Relaxed structures: V4MoPt5

The amount of Au in V4MoPt5 was varied, by putting it in place of one Pt atom (site 2 of 3) in cells of 20 and 10 atoms. In each cell the atoms and the lattice relaxed.

V4MoPt5 (P4/mmm), relaxed in r2SCAN+SOC (our DFT code):
{"group": "P4/mmm", "cell": {"a": 2.687, "c": 19.676}, "sites": [["Mo", "1a", 0, 0, 0], ["Pt", "1d", 0.5, 0.5, 0.5], ["Pt", "2h", 0.5, 0.5, 0.106], ["Pt", "2h", 0.5, 0.5, 0.3028], ["V", "2g", 0, 0, 0.2044], ["V", "2g", 0, 0, 0.4014]]}

V4MoPt5 (P4/mmm), relaxed in HSE06 (our DFT code):
{"group": "P4/mmm", "cell": {"a": 2.669, "c": 19.717}, "sites": [["Mo", "1a", 0, 0, 0], ["Pt", "1d", 0.5, 0.5, 0.5], ["Pt", "2h", 0.5, 0.5, 0.1055], ["Pt", "2h", 0.5, 0.5, 0.3027], ["V", "2g", 0, 0, 0.2045], ["V", "2g", 0, 0, 0.4013]]}

V4MoPt5 (P4/mmm), relaxed in optB88-vdW (CP2K):
{"group": "P4/mmm", "cell": {"a": 2.713, "c": 19.836}, "sites": [["Mo", "1a", 0, 0, 0], ["Pt", "1d", 0.5, 0.5, 0.5], ["Pt", "2h", 0.5, 0.5, 0.1063], ["Pt", "2h", 0.5, 0.5, 0.3028], ["V", "2g", 0, 0, 0.2045], ["V", "2g", 0, 0, 0.4014]]}

Au substituting for Pt (site 2 of 3) in V4MoPt5 (P4/mmm), 10% Au, relaxed in r2SCAN (our DFT code):
20
Lattice="-2.691 2.691 0 -2.691 -2.691 0 2.691 0 19.7935" pbc="T T T"
Au -1.345 -1.345 2.089
Pt -1.345 1.345 2.136
V -2.691 0 4.103
V 0 0 4.103
Pt -1.345 -1.345 6.025
Pt -1.345 1.345 6.026
V -2.691 0 7.969
V 0 0 7.969
Pt -1.345 -1.345 9.906
Pt -1.345 1.345 9.912
V -2.691 0 11.849
V 0 0 11.849
Pt -1.345 -1.345 13.789
Pt -1.345 1.345 13.786
V -2.691 0 15.726
V 0 0 15.726
Pt -1.345 -1.345 17.643
Pt -1.345 1.345 17.651
Mo -2.691 0 19.736
Mo 0 0 19.736

Au substituting for Pt (site 2 of 3) in V4MoPt5 (P4/mmm), 10% Au, relaxed in PBEsol (our DFT code):
20
Lattice="-2.6784 2.6784 0 -2.6784 -2.6784 0 2.6784 0 19.651" pbc="T T T"
Au -1.339 -1.339 2.076
Pt -1.339 1.339 2.101
V -2.678 0 4.068
V 0 0 4.068
Pt -1.339 -1.339 5.978
Pt -1.339 1.339 5.978
V -2.678 0 7.91
V 0 0 7.91
Pt -1.339 -1.339 9.833
Pt -1.339 1.339 9.839
V -2.678 0 11.765
V 0 0 11.765
Pt -1.339 -1.339 13.695
Pt -1.339 1.339 13.692
V -2.678 0 15.616
V 0 0 15.616
Pt -1.339 -1.339 17.524
Pt -1.339 1.339 17.534
Mo -2.678 0 19.597
Mo 0 0 19.597

Au substituting for Pt (site 2 of 3) in V4MoPt5 (P4/mmm), 10% Au, relaxed in r2SCAN+SOC (our DFT code):
20
Lattice="-2.6887 2.6887 0 -2.6887 -2.6887 0 2.6887 0 19.7831" pbc="T T T"
Au -1.344 -1.344 2.09
Pt -1.344 1.344 2.13
V -2.689 0 4.098
V 0 0 4.098
Pt -1.344 -1.344 6.022
Pt -1.344 1.344 6.022
V -2.689 0 7.964
V 0 0 7.964
Pt -1.344 -1.344 9.9
Pt -1.344 1.344 9.906
V -2.689 0 11.843
V 0 0 11.843
Pt -1.344 -1.344 13.782
Pt -1.344 1.344 13.779
V -2.689 0 15.718
V 0 0 15.718
Pt -1.344 -1.344 17.636
Pt -1.344 1.344 17.645
Mo -2.689 0 19.729
Mo 0 0 19.729

Au substituting for Pt (site 2 of 3) in V4MoPt5 (P4/mmm), 10% Au, relaxed in SCAN+rVV10 (VASP):
20
Lattice="-2.6577 2.6577 0 -2.6577 -2.6577 0 2.6577 0 19.609" pbc="T T T"
Au -1.329 -1.329 2.08
Pt -1.329 1.329 2.107
V -2.658 0 4.071
V 0 0 4.071
Pt -1.329 -1.329 5.97
Pt -1.329 1.329 5.969
V -2.658 0 7.893
V 0 0 7.893
Pt -1.329 -1.329 9.809
Pt -1.329 1.329 9.816
V -2.658 0 11.732
V 0 0 11.732
Pt -1.329 -1.329 13.657
Pt -1.329 1.329 13.655
V -2.658 0 15.575
V 0 0 15.575
Pt -1.329 -1.329 17.486
Pt -1.329 1.329 17.496
Mo -2.658 0 19.555
Mo 0 0 19.555

Au substituting for Pt (site 2 of 3) in V4MoPt5 (P4/mmm), 20% Au, relaxed in r2SCAN (our DFT code):
10
Lattice="2.6956 0 0 0 2.6956 0 0 0 19.8844" pbc="T T T"
Au 1.348 1.348 2.118
V 0 0 4.176
Pt 1.348 1.348 6.087
V 0 0 8.031
Pt 1.348 1.348 9.964
V 0 0 11.904
Pt 1.348 1.348 13.841
V 0 0 15.775
Pt 1.348 1.348 17.692
Mo 0 0 19.777

Au substituting for Pt (site 2 of 3) in V4MoPt5 (P4/mmm), 20% Au, relaxed in PBEsol (our DFT code):
10
Lattice="2.6819 0 0 0 2.6819 0 0 0 19.7455" pbc="T T T"
Au 1.341 1.341 2.098
V 0 0 4.139
Pt 1.341 1.341 6.04
V 0 0 7.972
Pt 1.341 1.341 9.892
V 0 0 11.821
Pt 1.341 1.341 13.749
V 0 0 15.668
Pt 1.341 1.341 17.579
Mo 0 0 19.643

Au substituting for Pt (site 2 of 3) in V4MoPt5 (P4/mmm), 20% Au, relaxed in r2SCAN+SOC (our DFT code):
10
Lattice="2.6931 0 0 0 2.6931 0 0 0 19.8691" pbc="T T T"
Au 1.347 1.347 2.116
V 0 0 4.167
Pt 1.347 1.347 6.079
V 0 0 8.022
Pt 1.347 1.347 9.955
V 0 0 11.895
Pt 1.347 1.347 13.831
V 0 0 15.764
Pt 1.347 1.347 17.683
Mo 0 0 19.767

Au substituting for Pt (site 2 of 3) in V4MoPt5 (P4/mmm), 20% Au, relaxed in SCAN+rVV10 (VASP):
10
Lattice="2.6648 0 0 0 2.6648 0 0 0 19.6621" pbc="T T T"
Au 1.332 1.332 2.092
V 0 0 4.128
Pt 1.332 1.332 6.016
V 0 0 7.947
Pt 1.332 1.332 9.854
V 0 0 11.774
Pt 1.332 1.332 13.685
V 0 0 15.597
Pt 1.332 1.332 17.495
Mo 0 0 19.553

Au substituting for Pt (site 2 of 3) in V4MoPt5 (P4/mmm), 20% Au, relaxed in HSE06 (our DFT code):
10
Lattice="2.6745 0 0 0 2.6745 0 0 0 19.9583" pbc="T T T"
Au 1.337 1.337 2.124
V 0 0 4.206
Pt 1.337 1.337 6.112
V 0 0 8.067
Pt 1.337 1.337 10.005
V 0 0 11.944
Pt 1.337 1.337 13.888
V 0 0 15.822
Pt 1.337 1.337 17.759
Mo 0 0 19.844

Au substituting for Pt (site 2 of 3) in V4MoPt5 (P4/mmm), 20% Au, relaxed in optB88-vdW (CP2K):
10
Lattice="2.7193 0 0 0 2.7193 0 0 0 20.0295" pbc="T T T"
Au 1.36 1.36 2.137
V 0 0 4.202
Pt 1.36 1.36 6.13
V 0 0 8.087
Pt 1.36 1.36 10.035
V 0 0 11.99
Pt 1.36 1.36 13.943
V 0 0 15.891
Pt 1.36 1.36 17.82
Mo 0 0 19.928
